Relaxed structures: HfRuGa5

One point defect at a time was put into HfRuGa5: Ru-on-Ga antisite (11-fold site); C interstitial. The perfect cell has 28 atoms. Its lattice was held, and the atoms relaxed.

HfRuGa5 (P4/mmm), relaxed in PBEsol:
{"group": "P4/mmm", "cell": {"a": 4.166, "c": 6.645}, "sites": [["Ga", "1c", 0.5, 0.5, 0], ["Ga", "4i", 0, 0.5, 0.2954], ["Hf", "1a", 0, 0, 0], ["Ru", "1b", 0, 0, 0.5]]}

A neutral Ru-on-Ga antisite (11-fold site) in HfRuGa5 (P4/mmm), 28-atom cell, relaxed in r2SCAN:
28
Lattice="0 8.3573 0 -8.3573 0 0 4.1787 4.1787 6.6809" pbc="T T T"
Ga -6.353 2.089 0.022
Ga -2.004 2.089 0.022
Hf -4.179 4.256 0.015
Ga -6.252 6.268 0.037
Ga -2.106 6.268 0.037
Hf -4.179 8.28 0.015
Ru 0 2.089 1.586
Ga -4.179 2.089 1.92
Ga -6.365 3.948 2.03
Ga -1.993 3.948 2.03
Ga -4.179 6.268 1.962
Ga 0 6.268 2.023
Ga -6.365 8.588 2.03
Ga -1.993 8.588 2.03
Ru -4.179 4.175 3.294
Ru -4.179 8.361 3.294
Ru 0 4.274 3.482
Ru 0 8.262 3.482
Ga 0 10.447 4.452
Ga -2.119 4.22 4.729
Ga 2.119 4.22 4.729
Ga -4.179 6.268 4.673
Ga -2.119 8.316 4.729
Ga 2.119 8.316 4.729
Ga -4.179 10.447 4.656
Ga 0 6.268 4.846
Hf -4.179 8.495 6.659
Hf -4.179 12.399 6.659

A neutral Ru-on-Ga antisite (11-fold site) in HfRuGa5 (P4/mmm), 28-atom cell, relaxed in PBEsol:
28
Lattice="0 8.3327 0 -8.3327 0 0 4.1664 4.1664 6.6452" pbc="T T T"
Ga -6.338 2.083 0.013
Ga -1.994 2.083 0.013
Hf -4.166 4.243 0.014
Ga -6.231 6.25 0.039
Ga -2.102 6.25 0.039
Hf -4.166 8.256 0.014
Ru 0 2.083 1.594
Ga -4.166 2.083 1.896
Ga -4.166 6.25 1.947
Ga -6.343 3.929 2.014
Ga -1.989 3.929 2.014
Ga 0 6.25 2.002
Ga -6.343 8.57 2.014
Ga -1.989 8.57 2.014
Ru -4.166 4.16 3.276
Ru -4.166 8.339 3.276
Ru 0 4.265 3.458
Ru 0 8.234 3.458
Ga 0 10.416 4.433
Ga -4.166 6.25 4.65
Ga -4.166 10.416 4.638
Ga -2.113 4.205 4.712
Ga 2.113 4.205 4.712
Ga -2.113 8.294 4.712
Ga 2.113 8.294 4.712
Ga 0 6.25 4.831
Hf -4.166 8.466 6.627
Hf -4.166 12.366 6.627

A neutral Ru-on-Ga antisite (11-fold site) in HfRuGa5 (P4/mmm), 28-atom cell, relaxed in r2SCAN+SOC:
28
Lattice="0 8.3622 0 -8.3622 0 0 4.1811 4.1811 6.6731" pbc="T T T"
Ga -6.278 2.091 0.011
Ga -2.084 2.091 0.011
Hf -4.181 4.238 0.025
Ga -6.234 6.272 0.046
Ga -2.128 6.272 0.046
Hf -4.181 8.305 0.025
Ru 0 2.091 1.398
Ga -4.181 2.091 1.956
Ga -6.359 3.956 2.02
Ga -2.003 3.956 2.02
Ga -4.181 6.272 1.976
Ga 0 6.272 2.05
Ga -6.359 8.587 2.02
Ga -2.003 8.587 2.02
Ru -4.181 4.199 3.335
Ru -4.181 8.344 3.335
Ru 0 4.233 3.446
Ru 0 8.311 3.446
Ga 0 10.453 4.499
Ga -4.181 10.453 4.645
Ga -2.101 4.206 4.725
Ga 2.101 4.206 4.725
Ga -2.101 8.337 4.725
Ga 2.101 8.337 4.725
Ga -4.181 6.272 4.762
Ga 0 6.272 4.778
Hf -4.181 8.547 6.653
Hf -4.181 12.359 6.653

A neutral C interstitial in HfRuGa5 (P4/mmm), 28-atom cell, relaxed in r2SCAN:
{"group": "Immm", "cell": {"a": 8.357, "b": 8.357, "c": 13.362}, "sites": [["C", "2d", 0, 0.5, 0], ["Ga", "4e", 0.2447, 0.5, 0.5], ["Ga", "4f", 0.2441, 0, 0.5], ["Ga", "4i", 0, 0, 0.1516], ["Ga", "4i", 0, 0, 0.3494], ["Ga", "4j", 0, 0.5, 0.1535], ["Ga", "4j", 0, 0.5, 0.3572], ["Ga", "16o", 0.2485, 0.2497, 0.3514], ["Hf", "4g", 0, 0.2368, 0], ["Hf", "4h", 0, 0.242, 0.5], ["Ru", "8l", 0, 0.253, 0.2491]]}

A neutral C interstitial in HfRuGa5 (P4/mmm), 28-atom cell, relaxed in PBEsol:
{"group": "Immm", "cell": {"a": 8.333, "b": 8.333, "c": 13.29}, "sites": [["C", "2d", 0, 0.5, 0], ["Ga", "4e", 0.2455, 0.5, 0.5], ["Ga", "4f", 0.2443, 0, 0.5], ["Ga", "4i", 0, 0, 0.1513], ["Ga", "4i", 0, 0, 0.3502], ["Ga", "4j", 0, 0.5, 0.1536], ["Ga", "4j", 0, 0.5, 0.358], ["Ga", "16o", 0.2494, 0.2495, 0.352], ["Hf", "4g", 0, 0.2365, 0], ["Hf", "4h", 0, 0.2424, 0.5], ["Ru", "8l", 0, 0.2529, 0.25]]}

A neutral C interstitial in HfRuGa5 (P4/mmm), 28-atom cell, relaxed in r2SCAN+SOC:
{"group": "Immm", "cell": {"a": 8.362, "b": 8.362, "c": 13.346}, "sites": [["C", "2d", 0, 0.5, 0], ["Ga", "4e", 0.245, 0.5, 0.5], ["Ga", "4f", 0.2442, 0, 0.5], ["Ga", "4i", 0, 0, 0.1515], ["Ga", "4i", 0, 0, 0.3494], ["Ga", "4j", 0, 0.5, 0.1535], ["Ga", "4j", 0, 0.5, 0.3575], ["Ga", "16o", 0.2486, 0.2496, 0.3515], ["Hf", "4g", 0, 0.2368, 0], ["Hf", "4h", 0, 0.2416, 0.5], ["Ru", "8l", 0, 0.2531, 0.2492]]}
